Relaxed structures: YAl

In YAl, a fraction x of the Y atoms was replaced by Lu. Every composition used one cell of 8 atoms with 4 of these sites, and the atoms and the lattice relaxed.

YAl (Pm-3m), relaxed in r2SCAN+SOC (our DFT code):
{"group": "Pm-3m", "cell": {"a": 3.602}, "sites": [["Al", "1b", 0.5, 0.5, 0.5], ["Y", "1a", 0, 0, 0]]}

YAl (Pm-3m), relaxed in HSE06 (our DFT code):
{"group": "Pm-3m", "cell": {"a": 3.598}, "sites": [["Al", "1b", 0.5, 0.5, 0.5], ["Y", "1a", 0, 0, 0]]}

Y3LuAl4 (Im-3m), relaxed in PBEsol (our DFT code):
{"group": "Im-3m", "cell": {"a": 7.083}, "sites": [["Al", "8c", 0.25, 0.25, 0.25], ["Lu", "2a", 0, 0, 0], ["Y", "6b", 0, 0, 0.5]]}

Y3LuAl4 (Im-3m), relaxed in LDA (VASP):
{"group": "Im-3m", "cell": {"a": 7.015}, "sites": [["Al", "8c", 0.25, 0.25, 0.25], ["Lu", "2a", 0, 0, 0], ["Y", "6b", 0, 0, 0.5]]}

Y3LuAl4 (Im-3m), relaxed in r2SCAN+SOC (our DFT code):
{"group": "Im-3m", "cell": {"a": 7.152}, "sites": [["Al", "8c", 0.25, 0.25, 0.25], ["Lu", "2a", 0, 0, 0], ["Y", "6b", 0, 0, 0.5]]}

Y3LuAl4 (Im-3m), relaxed in r2SCAN-L (VASP):
{"group": "Im-3m", "cell": {"a": 7.121}, "sites": [["Al", "8c", 0.25, 0.25, 0.25], ["Lu", "2a", 0, 0, 0], ["Y", "6b", 0, 0, 0.5]]}

Y3LuAl4 (Im-3m), relaxed in HSE06 (our DFT code):
{"group": "Im-3m", "cell": {"a": 7.16}, "sites": [["Al", "8c", 0.25, 0.25, 0.25], ["Lu", "2a", 0, 0, 0], ["Y", "6b", 0, 0, 0.5]]}

YLuAl2 (P4/mmm), relaxed in r2SCAN (our DFT code):
{"group": "P4/mmm", "cell": {"a": 5.009, "c": 3.564}, "sites": [["Al", "2e", 0, 0.5, 0.5], ["Lu", "1a", 0, 0, 0], ["Y", "1c", 0.5, 0.5, 0]]}

YLuAl2 (P4/mmm), relaxed in PBEsol (our DFT code):
{"group": "P4/mmm", "cell": {"a": 4.964, "c": 3.53}, "sites": [["Al", "2e", 0, 0.5, 0.5], ["Lu", "1a", 0, 0, 0], ["Y", "1c", 0.5, 0.5, 0]]}

YLuAl2 (P4/mmm), relaxed in LDA (VASP):
{"group": "P4/mmm", "cell": {"a": 4.917, "c": 3.494}, "sites": [["Al", "2e", 0, 0.5, 0.5], ["Lu", "1a", 0, 0, 0], ["Y", "1c", 0.5, 0.5, 0]]}

YLuAl2 (P4/mmm), relaxed in r2SCAN+SOC (our DFT code):
{"group": "P4/mmm", "cell": {"a": 5.006, "c": 3.562}, "sites": [["Al", "2e", 0, 0.5, 0.5], ["Lu", "1a", 0, 0, 0], ["Y", "1c", 0.5, 0.5, 0]]}

YLuAl2 (P4/mmm), relaxed in r2SCAN-L (VASP):
{"group": "P4/mmm", "cell": {"a": 4.994, "c": 3.551}, "sites": [["Al", "2e", 0, 0.5, 0.5], ["Lu", "1a", 0, 0, 0], ["Y", "1c", 0.5, 0.5, 0]]}

YLuAl2 (P4/mmm), relaxed in HSE06 (our DFT code):
{"group": "P4/mmm", "cell": {"a": 5.016, "c": 3.582}, "sites": [["Al", "2e", 0, 0.5, 0.5], ["Lu", "1a", 0, 0, 0], ["Y", "1c", 0.5, 0.5, 0]]}

YLu3Al4 (Im-3m), relaxed in PBEsol (our DFT code):
{"group": "Im-3m", "cell": {"a": 6.985}, "sites": [["Al", "8c", 0.25, 0.25, 0.25], ["Lu", "6b", 0, 0, 0.5], ["Y", "2a", 0, 0, 0]]}

YLu3Al4 (Im-3m), relaxed in LDA (VASP):
{"group": "Im-3m", "cell": {"a": 6.915}, "sites": [["Al", "8c", 0.25, 0.25, 0.25], ["Lu", "6b", 0, 0, 0.5], ["Y", "2a", 0, 0, 0]]}

YLu3Al4 (Im-3m), relaxed in r2SCAN+SOC (our DFT code):
{"group": "Im-3m", "cell": {"a": 7.035}, "sites": [["Al", "8c", 0.25, 0.25, 0.25], ["Lu", "6b", 0, 0, 0.5], ["Y", "2a", 0, 0, 0]]}

YLu3Al4 (Im-3m), relaxed in r2SCAN-L (VASP):
{"group": "Im-3m", "cell": {"a": 7.027}, "sites": [["Al", "8c", 0.25, 0.25, 0.25], ["Lu", "6b", 0, 0, 0.5], ["Y", "2a", 0, 0, 0]]}

YLu3Al4 (Im-3m), relaxed in HSE06 (our DFT code):
{"group": "Im-3m", "cell": {"a": 7.074}, "sites": [["Al", "8c", 0.25, 0.25, 0.25], ["Lu", "6b", 0, 0, 0.5], ["Y", "2a", 0, 0, 0]]}

LuAl (Pm-3m), relaxed in r2SCAN+SOC (our DFT code):
{"group": "Pm-3m", "cell": {"a": 3.487}, "sites": [["Al", "1b", 0.5, 0.5, 0.5], ["Lu", "1a", 0, 0, 0]]}

LuAl (Pm-3m), relaxed in r2SCAN-L (VASP):
{"group": "Pm-3m", "cell": {"a": 3.489}, "sites": [["Al", "1b", 0.5, 0.5, 0.5], ["Lu", "1a", 0, 0, 0]]}

LuAl (Pm-3m), relaxed in HSE06 (our DFT code):
{"group": "Pm-3m", "cell": {"a": 3.515}, "sites": [["Al", "1b", 0.5, 0.5, 0.5], ["Lu", "1a", 0, 0, 0]]}
